Relaxed structures: Co3Pt

In Co3Pt, every Co atom was replaced by Ru, Rh or Ir. Each began in the structure of Co3Pt, and the atoms and the lattice relaxed within its symmetry.

Co3Pt (I4/mmm), spin-polarized, relaxed in PBEsol (Quantum ESPRESSO):
{"group": "I4/mmm", "cell": {"a": 3.608, "c": 14.397}, "sites": [["Co", "4c", 0, 0.5, 0], ["Co", "4d", 0, 0.5, 0.25], ["Co", "4e", 0, 0, 0.1253], ["Pt", "4e", 0, 0, 0.3749]]}

Ru3Pt (I4/mmm), relaxed in PBEsol (Quantum ESPRESSO):
{"group": "I4/mmm", "cell": {"a": 3.791, "c": 15.24}, "sites": [["Pt", "4e", 0, 0, 0.3771], ["Ru", "4c", 0, 0.5, 0], ["Ru", "4d", 0, 0.5, 0.25], ["Ru", "4e", 0, 0, 0.1271]]}

Rh3Pt (I4/mmm), relaxed in PBEsol (Quantum ESPRESSO):
{"group": "I4/mmm", "cell": {"a": 3.814, "c": 15.267}, "sites": [["Pt", "4e", 0, 0, 0.3754], ["Rh", "4c", 0, 0.5, 0], ["Rh", "4d", 0, 0.5, 0.25], ["Rh", "4e", 0, 0, 0.1255]]}

Ir3Pt (I4/mmm), relaxed in PBEsol (Quantum ESPRESSO):
{"group": "I4/mmm", "cell": {"a": 3.848, "c": 15.421}, "sites": [["Ir", "4c", 0, 0.5, 0], ["Ir", "4d", 0, 0.5, 0.25], ["Ir", "4e", 0, 0, 0.1262], ["Pt", "4e", 0, 0, 0.3759]]}

Ru3Pt (I4/mmm), held on the lattice of Co3Pt, relaxed in PBEsol (Quantum ESPRESSO) (doubtful):
{"group": "I4/mmm", "cell": {"a": 3.608, "c": 14.392}, "sites": [["Pt", "4e", 0, 0, 0.3762], ["Ru", "4c", 0, 0.5, 0], ["Ru", "4d", 0, 0.5, 0.25], ["Ru", "4e", 0, 0, 0.1262]]}
